Relaxed structures: Co2FeAl

The amount of Ge in Co2FeAl was varied, by putting it in place of one Al atom in cells of 32 and 16 atoms. In each cell the atoms and the lattice relaxed.

Ge substituting for Al in Co2FeAl (P4/mmm), 12.5% Ge, spin-polarized, relaxed in PBE (VASP):
{"group": "I4/mmm", "cell": {"a": 8.115, "c": 11.33}, "sites": [["Al", "2a", 0, 0, 0], ["Al", "4c", 0, 0.5, 0], ["Al", "8h", 0.2475, 0.2475, 0], ["Co", "16n", 0, 0.2487, 0.3719], ["Co", "16n", 0, 0.2505, 0.1297], ["Fe", "4d", 0, 0.5, 0.25], ["Fe", "4e", 0, 0, 0.2486], ["Fe", "8f", 0.25, 0.25, 0.25], ["Ge", "2b", 0, 0, 0.5]]}

Ge substituting for Al in Co2FeAl (P4/mmm), 25% Ge, spin-polarized, relaxed in PBE (VASP):
{"group": "I4/mmm", "cell": {"a": 5.747, "c": 11.31}, "sites": [["Al", "2b", 0, 0, 0.5], ["Al", "4c", 0, 0.5, 0], ["Co", "16m", 0.248, 0.248, 0.1284], ["Fe", "4d", 0, 0.5, 0.25], ["Fe", "4e", 0, 0, 0.2534], ["Ge", "2a", 0, 0, 0]]}
